Relaxed structures: TiVMnCo

Films of TiVMnCo with (110) faces were cut to different thicknesses. Each has the bulk's composition, and bare surfaces. The in-plane lattice was held at the bulk's, and all atoms relaxed.

TiVMnCo (P4mm), spin-polarized, relaxed in PBEsol (GPAW):
{"group": "P4mm", "cell": {"a": 2.898, "c": 5.767}, "sites": [["Co", "1a", 0, 0, 0.5065], ["Mn", "1a", 0, 0, 0.9885], ["Ti", "1b", 0.5, 0.5, 0.248], ["V", "1b", 0.5, 0.5, 0.757]]}

The (110) surface of TiVMnCo (P4mm), 8.2 Å film, spin-polarized, relaxed in PBEsol (GPAW):
16
Lattice="5.7669 0 0 0 4.0989 0 0 0 19.1321" pbc="T T F"
Ti 4.36 0 6.362
V 1.392 0 6.546
Mn 0.112 2.049 6.658
Co 2.847 2.049 6.692
Mn 0.045 0 8.52
Co 2.852 0 8.525
V 1.379 2.049 8.52
Ti 4.314 2.049 8.514
V 1.379 0 10.612
Ti 4.314 0 10.619
Mn 0.045 2.049 10.612
Co 2.852 2.049 10.607
Co 2.847 0 12.44
Mn 0.112 0 12.474
V 1.392 2.049 12.586
Ti 4.36 2.049 12.77
